K2MgBrClI2 (Immm)

This crystal was derived from K2MgCl2I2 (I4/mmm) by replacing 50% of the Cl by Br in an ordered pattern.

HSE06: hybrid DFT (our DFT code), gave the structure
r2SCAN: meta-GGA DFT (our DFT code), relaxed for itself
SevenNet-0: machine-learned potential, relaxed for itself

Computing times, on virtual CPUs of a shared AMD EPYC server
Method | k-points | One run
HSE06 (our DFT code) | 5×5×5 | 49 s on 4 CPUs
HSE06 (VASP) | 3×3×3 | not given
r2SCAN (our DFT code) | 5×5×5 | 48 s on 1 CPU
r2SCAN+D4 (VASP) | 5×5×5 | not given
TASK (GPAW) | 5×5×5 | not given
PBE0-1/3 (VASP) | 3×3×3 | not given
HSE06+BSE (VASP) | 5×5×5 | not given
SevenNet-0 | n/a | under 1 s on 1 CPU
One run is the wall time to compute the 7-atom cell from scratch, at fixed geometry with those k-points, plus any analysis of its bands, orbitals and charges, which differs between methods. Semilocal runs correct the energies, forces and stresses of HSE06 (VASP) and PBE0-1/3 (VASP) for a coarse k-mesh, and a single run's time leaves them out. The time of a method with +BSE in its name includes its semilocal bands and screening, but not the run whose gap it borrows.

Spin-orbit coupling is left out of the properties listed below, though the crystal holds I. The formation energy's elemental references include the Br2 molecule and the I2 molecule.

The crystal is orthorhombic (Immm). Its primitive cell in fractional coordinates:
a, b, c = 5.363, 4.998, 9.714 Å; α, β, γ = 104.91°, 73.98°, 90°
Mg 0 0 0
Br 0.5 0 0
Cl 0 0.5 0
K 0.3657 0.6343 0.2687
K 0.6343 0.3657 0.7313
I 0.1629 0.8371 0.6742
I 0.8371 0.1629 0.3258

Mg has 2 Br at 2.68, 2 Cl at 2.50 and 2 I at 2.93 Å.

Property | HSE06 | r2SCAN | SevenNet-0
Band gap (eV) | 4.49 | 4.14 | n/a
Formation energy (eV/atom) | −1.735 | −1.880 | −1.675
Volume per atom (Å³) | 34.44 | 33.86 | 35.00
Bulk modulus (GPa) | n/a | n/a | 19
Harmonic-mean electron mass (m_e) | n/a | 0.427 | n/a
Harmonic-mean hole mass (m_e) | n/a | 1.18 | n/a

In HSE06 the gap is direct; the valence edge is mainly I p. TASK in the program GPAW disagrees on the band gap, giving 6.10 eV. LDA in the program GPAW disagrees on the volume per atom, giving 30.72 Å³. Excitons were added by the Bethe-Salpeter equation (HSE06+BSE, in VASP), on PBEsol bands moved rigidly to the gap of HSE06. The equation's k-mesh and limited bands can put its refractive index 5% off, or 10% near the absorption edge. HSE06's gap is often 1 to 3 eV too narrow in a wide-gap crystal, and about 1 eV in a thin film, which puts the excitons too low by as much, and an index up to 15% too high. In HSE06+BSE, the mean refractive index at 589 nm is 1.98.

At 0 K, HSE06 finds no imaginary vibration at the zone centre, though SevenNet-0 finds a vibration that is very soft or unstable.